Hexagonal MgCdC12 from first principles

MgCdC12 was modelled from LiCdC12 (P6/mmm; itself made from LiC6 by substitution) by replacing Li by Mg.

How was it computed?
VASP relaxed the cell in PBEsol, with PBE PAW potentials (C, Mg, Cd), a 520 eV cutoff, Gaussian smearing of 0.1 eV. A copy was also relaxed with the machine-learned potential PET-OMAD-S and PBE (GPAW).

Computing times, on virtual CPUs of a shared server
Method | k-points | One run
PBEsol (VASP) | 9×9×3 | not given
PBE (GPAW) | 9×9×3 | 3.1 min on 2 CPUs
r2SCAN (VASP) | 9×9×3 | not given
PET-OMAD-S | n/a | under 1 s on 1 CPU
One run is the wall time to compute the 14-atom cell from scratch, at fixed geometry with those k-points, plus any analysis of its bands, orbitals and charges, which differs between methods.

A machine-learned potential finds that this structure, once disturbed, distorts and gains at least 5 meV per atom. The density of states is a broadened average over interpolated bands, and can be 20% or more from the value at the Fermi level itself. The orbitals' densities at the program's own Fermi level add up to more than the PBEsol density of states. Two such values in three are over 10% too low, and some by half. The formation energy's elemental references include diamond-cubic C.

Where are the atoms?
The crystal is hexagonal (P6/mmm). Its primitive cell in fractional coordinates:
a, b, c = 4.313, 4.313, 10.383 Å; α, β, γ = 90°, 90°, 120°
Mg 0 0 0
C 0 0.3339 0.1794
C 0.6661 0.6661 0.1794
C 0.3339 0 0.1794
C 0 0.6661 0.1794
C 0.3339 0.3339 0.1794
C 0.6661 0 0.1794
C 0 0.3339 0.8206
C 0.6661 0.6661 0.8206
C 0.3339 0 0.8206
C 0 0.6661 0.8206
C 0.3339 0.3339 0.8206
C 0.6661 0 0.8206
Cd 0 0 0.5

What does the calculation predict?
Property | PBEsol | PET-OMAD-S | PBE
Formation energy (eV/atom) | 0.163 | 0.117 | 0.070
Volume per atom (Å³) | 11.95 | 12.72 | 13.30
Density of states within 0.4 eV of E_F (states/eV per atom) | 0.14 | n/a | 0.15

It has no band gap in PBEsol, and the states at the Fermi level are mainly C p. The tight-binding model GFN1-xTB has no result, as it relaxes the crystal to another structure.

What is known of its stability?
At 0 K, PET-OMAD-S finds almost no stiffness against one strain. In PBEsol it is unstable against its elements.